Relaxed structures: LiCo2S2O2

Biaxial strain was applied to LiCo2S2O2 in the (001) plane. Positive strain is tensile. Indices refer to the conventional cell of the ordered crystal (Cm). The atoms and the rest of the lattice relaxed, so that the only stress is the imposed one.

LiCo2S2O2 (Cm), +0.8% biaxial strain in the (001) plane, relaxed in PBEsol (VASP):
{"group": "Cm", "cell": {"a": 10.371, "b": 6.109, "c": 6.322, "beta": 124.75}, "sites": [["Co", "2a", 0.1201, 0.5, 0.3587], ["Co", "2a", 0.1233, 0.5, 0.9041], ["Co", "4b", 0.3579, 0.2571, 0.3545], ["Li", "2a", 0.033, 0, 0.9458], ["Li", "2a", 0.2968, 0, 0.8738], ["O", "2a", 0.3391, 0.5, 0.5231], ["O", "2a", 0.3907, 0, 0.2065], ["O", "4b", 0.1292, 0.2871, 0.1336], ["S", "2a", 0.3686, 0, 0.6021], ["S", "2a", 0.3788, 0.5, 0.1209], ["S", "4b", 0.1127, 0.2715, 0.6194]]}

LiCo2S2O2 (Cm), +1.6% biaxial strain in the (001) plane, relaxed in PBEsol (VASP):
{"group": "Cm", "cell": {"a": 10.454, "b": 6.158, "c": 6.303, "beta": 125.23}, "sites": [["Co", "2a", 0.1204, 0.5, 0.3584], ["Co", "2a", 0.1248, 0.5, 0.9058], ["Co", "4b", 0.3579, 0.2569, 0.3543], ["Li", "2a", 0.0319, 0, 0.9456], ["Li", "2a", 0.2939, 0, 0.8696], ["O", "2a", 0.3395, 0.5, 0.5233], ["O", "2a", 0.3905, 0, 0.2059], ["O", "4b", 0.1294, 0.2875, 0.1338], ["S", "2a", 0.3698, 0, 0.6035], ["S", "2a", 0.3795, 0.5, 0.1234], ["S", "4b", 0.1126, 0.2728, 0.6192]]}

LiCo2S2O2 (Cm), +2.4% biaxial strain in the (001) plane, relaxed in PBEsol (VASP):
{"group": "Cm", "cell": {"a": 10.536, "b": 6.206, "c": 6.286, "beta": 125.67}, "sites": [["Co", "2a", 0.1207, 0.5, 0.3581], ["Co", "2a", 0.1262, 0.5, 0.9073], ["Co", "4b", 0.3578, 0.2567, 0.3541], ["Li", "2a", 0.031, 0, 0.9457], ["Li", "2a", 0.2912, 0, 0.8654], ["O", "2a", 0.3399, 0.5, 0.5238], ["O", "2a", 0.3901, 0, 0.2052], ["O", "4b", 0.1297, 0.288, 0.134], ["S", "2a", 0.371, 0, 0.6048], ["S", "2a", 0.38, 0.5, 0.1257], ["S", "4b", 0.1124, 0.2741, 0.619]]}

LiCo2S2O2 (Cm), +2.4% biaxial strain in the (001) plane, other dimensions held, relaxed in PBEsol (VASP):
{"group": "Cm", "cell": {"a": 10.538, "b": 6.206, "c": 6.391, "beta": 124.93}, "sites": [["Co", "2a", 0.3771, 0, 0.0981], ["Co", "2a", 0.3794, 0, 0.6435], ["Co", "4b", 0.1423, 0.2434, 0.6458], ["Li", "2a", 0.205, 0.5, 0.1283], ["Li", "2a", 0.4611, 0.5, 0.0353], ["O", "2a", 0.1095, 0.5, 0.7934], ["O", "2a", 0.1627, 0, 0.4825], ["O", "4b", 0.3689, 0.2098, 0.8666], ["S", "2a", 0.124, 0, 0.8767], ["S", "2a", 0.1299, 0.5, 0.3986], ["S", "4b", 0.3893, 0.2254, 0.3844]]}
